Computed properties of PbSbS2Br (C2/m)

The starting structure is that of CdSbS2Br (C2/m), with Cd replaced by Pb.

How was it computed?
Our DFT code relaxed the cell in PBEsol, with our DFT code's soft PAW datasets, plane waves to 420 eV, Gaussian smearing of 0.02 eV. That geometry also served for the hybrid HSE06@PBE (GPAW). A copy was also relaxed with the machine-learned potential SevenNet-l3i5.

Computing times, on virtual CPUs of a shared Intel Xeon (Granite Rapids) server
Method | k-points | One run
PBEsol (our DFT code) | 7×7×3 | 2.4 min on 1 CPU
r2SCAN+rVV10 (our DFT code) | 7×7×3 | 2.1 min on 2 CPUs
HSE06@PBE (GPAW) | 4×4×2 | not given
SevenNet-l3i5 | n/a | under 1 s on 1 CPU
One run is the wall time to compute the 10-atom cell from scratch, at fixed geometry with those k-points, plus any analysis of its bands, orbitals and charges, which differs between methods.

Spin-orbit coupling is left out of the properties listed below, though the crystal holds Pb. The formation energy's elemental references include the Br2 molecule and the S8 molecule.

Where are the atoms?
The crystal is monoclinic (C2/m). Its primitive cell in POSCAR format:
PbSbS2Br
1.0
6.8499 -1.9894 0.0007
6.8499 1.9894 0.0007
-0.1669 0 10.1188
S Br Sb Pb
4 2 2 2
Direct
0.8939 0.8939 0.7453
0.3454 0.3454 0.4509
0.6546 0.6546 0.5491
0.1061 0.1061 0.2547
0.3602 0.3602 0.1073
0.6398 0.6398 0.8927
0.276 0.276 0.6808
0.724 0.724 0.3192
0 0 0
0 0 0.5

What is known of its stability?
At 0 K, PBEsol finds a vibration that is very soft or unstable, though r2SCAN+rVV10 in our DFT code finds no imaginary vibration at the zone centre.

What does the calculation predict?
Method | Band gap (eV) | Formation energy (eV/atom) | Volume per atom (Å³) | Bulk modulus (GPa)
PBEsol | 1.13 | −0.551 | 27.58 | 32
HSE06@PBE | 1.87 | n/a | n/a | n/a
SevenNet-l3i5 | n/a | −0.524 | 29.61 | n/a

In PBEsol the gap is indirect; the valence edge is mainly S p.